Relaxed structures: Mo3S3Se2Te

Biaxial strain was applied to Mo3S3Se2Te in the (001) plane. Positive strain is tensile. Indices refer to the conventional cell of the ordered crystal (Cm). The atoms and the rest of the lattice relaxed, so that the only stress is the imposed one.

Mo3S3Se2Te (Cm), relaxed in rVV10:
{"group": "Cm", "cell": {"a": 17.201, "b": 3.329, "c": 6.821, "beta": 106.3}, "sites": [["Mo", "2a", 0.1661, 0.5, 0.995], ["Mo", "2a", 0.3354, 0, 0.9956], ["Mo", "2a", 0.4962, 0.5, 0.9889], ["S", "2a", 0.1977, 0, 0.7675], ["S", "2a", 0.3603, 0.5, 0.756], ["S", "2a", 0.4159, 0.5, 0.23], ["Se", "2a", 0.0254, 0.5, 0.73], ["Se", "2a", 0.0803, 0.5, 0.249], ["Te", "2a", 0.2566, 0, 0.2941]]}

Mo3S3Se2Te (Cm), relaxed in HSE06+D3(BJ):
{"group": "Cm", "cell": {"a": 16.602, "b": 3.212, "c": 6.506, "beta": 106.67}, "sites": [["Mo", "2a", 0.0031, 0, 0.0093], ["Mo", "2a", 0.1649, 0.5, 0.0051], ["Mo", "2a", 0.3342, 0, 0.0062], ["S", "2a", 0.0833, 0, 0.7614], ["S", "2a", 0.1401, 0, 0.2511], ["S", "2a", 0.3039, 0.5, 0.2427], ["Se", "2a", 0.4179, 0, 0.7416], ["Se", "2a", 0.4761, 0, 0.2767], ["Te", "2a", 0.2425, 0.5, 0.6998]]}

Mo3S3Se2Te (Cm), -1.5% biaxial strain in the (001) plane, relaxed in r2SCAN+D3(BJ):
{"group": "Cm", "cell": {"a": 16.684, "b": 3.226, "c": 6.835, "beta": 105.88}, "sites": [["Mo", "2a", 0.0034, 0, 0.011], ["Mo", "2a", 0.165, 0.5, 0.0045], ["Mo", "2a", 0.3338, 0, 0.0045], ["S", "2a", 0.0841, 0, 0.7723], ["S", "2a", 0.1397, 0, 0.2419], ["S", "2a", 0.3026, 0.5, 0.2312], ["Se", "2a", 0.4198, 0, 0.7535], ["Se", "2a", 0.4741, 0, 0.2663], ["Te", "2a", 0.2434, 0.5, 0.7087]]}

Mo3S3Se2Te (Cm), -1.5% biaxial strain in the (001) plane, relaxed in rVV10:
{"group": "Cm", "cell": {"a": 16.943, "b": 3.279, "c": 6.88, "beta": 105.95}, "sites": [["Mo", "2a", 0.0035, 0, 0.0115], ["Mo", "2a", 0.1649, 0.5, 0.0045], ["Mo", "2a", 0.3338, 0, 0.0047], ["S", "2a", 0.0841, 0, 0.7707], ["S", "2a", 0.1398, 0, 0.2437], ["S", "2a", 0.3026, 0.5, 0.2328], ["Se", "2a", 0.4197, 0, 0.7508], ["Se", "2a", 0.4744, 0, 0.2701], ["Te", "2a", 0.2432, 0.5, 0.7053]]}

Mo3S3Se2Te (Cm), -1.5% biaxial strain in the (001) plane, relaxed in HSE06+D3(BJ):
{"group": "Cm", "cell": {"a": 16.357, "b": 3.163, "c": 6.552, "beta": 106.34}, "sites": [["Mo", "2a", 0.1659, 0.5, 0.994], ["Mo", "2a", 0.3348, 0, 0.9948], ["Mo", "2a", 0.4971, 0.5, 0.9904], ["S", "2a", 0.1958, 0, 0.7566], ["S", "2a", 0.3597, 0.5, 0.7487], ["S", "2a", 0.4168, 0.5, 0.2385], ["Se", "2a", 0.024, 0.5, 0.7228], ["Se", "2a", 0.0822, 0.5, 0.259], ["Te", "2a", 0.2577, 0, 0.3011]]}

Mo3S3Se2Te (Cm), -0.75% biaxial strain in the (001) plane, relaxed in r2SCAN+D3(BJ):
{"group": "Cm", "cell": {"a": 16.811, "b": 3.251, "c": 6.808, "beta": 106.03}, "sites": [["Mo", "2a", 0.0035, 0, 0.0109], ["Mo", "2a", 0.1648, 0.5, 0.0045], ["Mo", "2a", 0.3339, 0, 0.0045], ["S", "2a", 0.0842, 0, 0.7722], ["S", "2a", 0.1396, 0, 0.242], ["S", "2a", 0.3024, 0.5, 0.2309], ["Se", "2a", 0.4199, 0, 0.7538], ["Se", "2a", 0.4742, 0, 0.2661], ["Te", "2a", 0.2435, 0.5, 0.7092]]}

Mo3S3Se2Te (Cm), -0.75% biaxial strain in the (001) plane, relaxed in rVV10:
{"group": "Cm", "cell": {"a": 17.072, "b": 3.304, "c": 6.851, "beta": 106.12}, "sites": [["Mo", "2a", 0.1662, 0.5, 0.9951], ["Mo", "2a", 0.3353, 0, 0.9956], ["Mo", "2a", 0.4964, 0.5, 0.9887], ["S", "2a", 0.1975, 0, 0.7674], ["S", "2a", 0.3603, 0.5, 0.7562], ["S", "2a", 0.4159, 0.5, 0.2296], ["Se", "2a", 0.0255, 0.5, 0.73], ["Se", "2a", 0.0803, 0.5, 0.2491], ["Te", "2a", 0.2567, 0, 0.2944]]}

Mo3S3Se2Te (Cm), -0.75% biaxial strain in the (001) plane, relaxed in HSE06+D3(BJ):
{"group": "Cm", "cell": {"a": 16.482, "b": 3.187, "c": 6.528, "beta": 106.47}, "sites": [["Mo", "2a", 0.1659, 0.5, 0.9939], ["Mo", "2a", 0.3349, 0, 0.9949], ["Mo", "2a", 0.497, 0.5, 0.9906], ["S", "2a", 0.196, 0, 0.757], ["S", "2a", 0.3598, 0.5, 0.7488], ["S", "2a", 0.4167, 0.5, 0.2385], ["Se", "2a", 0.024, 0.5, 0.723], ["Se", "2a", 0.0821, 0.5, 0.2587], ["Te", "2a", 0.2575, 0, 0.3006]]}

Mo3S3Se2Te (Cm), +0.75% biaxial strain in the (001) plane, relaxed in r2SCAN+D3(BJ):
{"group": "Cm", "cell": {"a": 17.066, "b": 3.3, "c": 6.756, "beta": 106.36}, "sites": [["Mo", "2a", 0.1661, 0.5, 0.9952], ["Mo", "2a", 0.3356, 0, 0.9956], ["Mo", "2a", 0.4962, 0.5, 0.9894], ["S", "2a", 0.1979, 0, 0.7697], ["S", "2a", 0.3606, 0.5, 0.758], ["S", "2a", 0.4157, 0.5, 0.2281], ["Se", "2a", 0.0257, 0.5, 0.7342], ["Se", "2a", 0.08, 0.5, 0.2458], ["Te", "2a", 0.2562, 0, 0.2901]]}

Mo3S3Se2Te (Cm), +0.75% biaxial strain in the (001) plane, relaxed in rVV10:
{"group": "Cm", "cell": {"a": 17.33, "b": 3.354, "c": 6.793, "beta": 106.48}, "sites": [["Mo", "2a", 0.1661, 0.5, 0.9947], ["Mo", "2a", 0.3356, 0, 0.9956], ["Mo", "2a", 0.4961, 0.5, 0.989], ["S", "2a", 0.1978, 0, 0.7676], ["S", "2a", 0.3604, 0.5, 0.7559], ["S", "2a", 0.4159, 0.5, 0.2303], ["Se", "2a", 0.0253, 0.5, 0.7301], ["Se", "2a", 0.0803, 0.5, 0.249], ["Te", "2a", 0.2565, 0, 0.2938]]}

Mo3S3Se2Te (Cm), +0.75% biaxial strain in the (001) plane, relaxed in HSE06+D3(BJ):
{"group": "Cm", "cell": {"a": 16.731, "b": 3.236, "c": 6.481, "beta": 106.8}, "sites": [["Mo", "2a", 0.1658, 0.5, 0.9936], ["Mo", "2a", 0.3353, 0, 0.9949], ["Mo", "2a", 0.4967, 0.5, 0.9909], ["S", "2a", 0.1963, 0, 0.7576], ["S", "2a", 0.36, 0.5, 0.7489], ["S", "2a", 0.4166, 0.5, 0.2387], ["Se", "2a", 0.024, 0.5, 0.7235], ["Se", "2a", 0.082, 0.5, 0.2581], ["Te", "2a", 0.2572, 0, 0.2997]]}

Mo3S3Se2Te (Cm), +1.5% biaxial strain in the (001) plane, relaxed in r2SCAN+D3(BJ):
{"group": "Cm", "cell": {"a": 17.193, "b": 3.324, "c": 6.73, "beta": 106.53}, "sites": [["Mo", "2a", 0.0039, 0, 0.0105], ["Mo", "2a", 0.1643, 0.5, 0.0044], ["Mo", "2a", 0.334, 0, 0.0049], ["S", "2a", 0.0843, 0, 0.7717], ["S", "2a", 0.1393, 0, 0.2421], ["S", "2a", 0.3019, 0.5, 0.2301], ["Se", "2a", 0.42, 0, 0.7543], ["Se", "2a", 0.4744, 0, 0.2656], ["Te", "2a", 0.2439, 0.5, 0.7103]]}

Mo3S3Se2Te (Cm), +1.5% biaxial strain in the (001) plane, relaxed in rVV10:
{"group": "Cm", "cell": {"a": 17.459, "b": 3.379, "c": 6.764, "beta": 106.67}, "sites": [["Mo", "2a", 0.0041, 0, 0.0108], ["Mo", "2a", 0.1642, 0.5, 0.0044], ["Mo", "2a", 0.3339, 0, 0.0055], ["S", "2a", 0.0841, 0, 0.7693], ["S", "2a", 0.1396, 0, 0.2443], ["S", "2a", 0.3021, 0.5, 0.2324], ["Se", "2a", 0.4197, 0, 0.7511], ["Se", "2a", 0.4748, 0, 0.2699], ["Te", "2a", 0.2436, 0.5, 0.7065]]}

Mo3S3Se2Te (Cm), +1.5% biaxial strain in the (001) plane, relaxed in HSE06+D3(BJ):
{"group": "Cm", "cell": {"a": 16.855, "b": 3.26, "c": 6.458, "beta": 106.97}, "sites": [["Mo", "2a", 0.1658, 0.5, 0.9935], ["Mo", "2a", 0.3354, 0, 0.9949], ["Mo", "2a", 0.4966, 0.5, 0.991], ["S", "2a", 0.1965, 0, 0.7579], ["S", "2a", 0.3601, 0.5, 0.7489], ["S", "2a", 0.4166, 0.5, 0.2388], ["Se", "2a", 0.0239, 0.5, 0.7238], ["Se", "2a", 0.082, 0.5, 0.2579], ["Te", "2a", 0.2571, 0, 0.2993]]}

Mo3S3Se2Te (Cm), +1.5% biaxial strain in the (001) plane, other dimensions held, relaxed in r2SCAN+D3(BJ):
{"group": "Cm", "cell": {"a": 17.193, "b": 3.324, "c": 6.79, "beta": 106.42}, "sites": [["Mo", "2a", 0.004, 0, 0.0108], ["Mo", "2a", 0.1643, 0.5, 0.0043], ["Mo", "2a", 0.3339, 0, 0.0046], ["S", "2a", 0.0844, 0, 0.7739], ["S", "2a", 0.1393, 0, 0.2402], ["S", "2a", 0.3017, 0.5, 0.2279], ["Se", "2a", 0.4203, 0, 0.7567], ["Se", "2a", 0.4741, 0, 0.2635], ["Te", "2a", 0.244, 0.5, 0.7123]]}

Mo3S3Se2Te (Cm), +1.5% biaxial strain in the (001) plane, other dimensions held, relaxed in rVV10:
{"group": "Cm", "cell": {"a": 17.459, "b": 3.379, "c": 6.83, "beta": 106.53}, "sites": [["Mo", "2a", 0.0041, 0, 0.0111], ["Mo", "2a", 0.1642, 0.5, 0.0043], ["Mo", "2a", 0.3338, 0, 0.005], ["S", "2a", 0.0843, 0, 0.7718], ["S", "2a", 0.1395, 0, 0.2422], ["S", "2a", 0.3018, 0.5, 0.2298], ["Se", "2a", 0.4201, 0, 0.7537], ["Se", "2a", 0.4744, 0, 0.2675], ["Te", "2a", 0.2437, 0.5, 0.7085]]}

Mo3S3Se2Te (Cm), +1.5% biaxial strain in the (001) plane, other dimensions held, relaxed in HSE06+D3(BJ):
{"group": "Cm", "cell": {"a": 16.855, "b": 3.26, "c": 6.516, "beta": 106.91}, "sites": [["Mo", "2a", 0.1659, 0.5, 0.9939], ["Mo", "2a", 0.3354, 0, 0.995], ["Mo", "2a", 0.4966, 0.5, 0.9907], ["S", "2a", 0.1966, 0, 0.7602], ["S", "2a", 0.36, 0.5, 0.7508], ["S", "2a", 0.4165, 0.5, 0.2365], ["Se", "2a", 0.0241, 0.5, 0.7259], ["Se", "2a", 0.0818, 0.5, 0.2555], ["Te", "2a", 0.2571, 0, 0.2975]]}
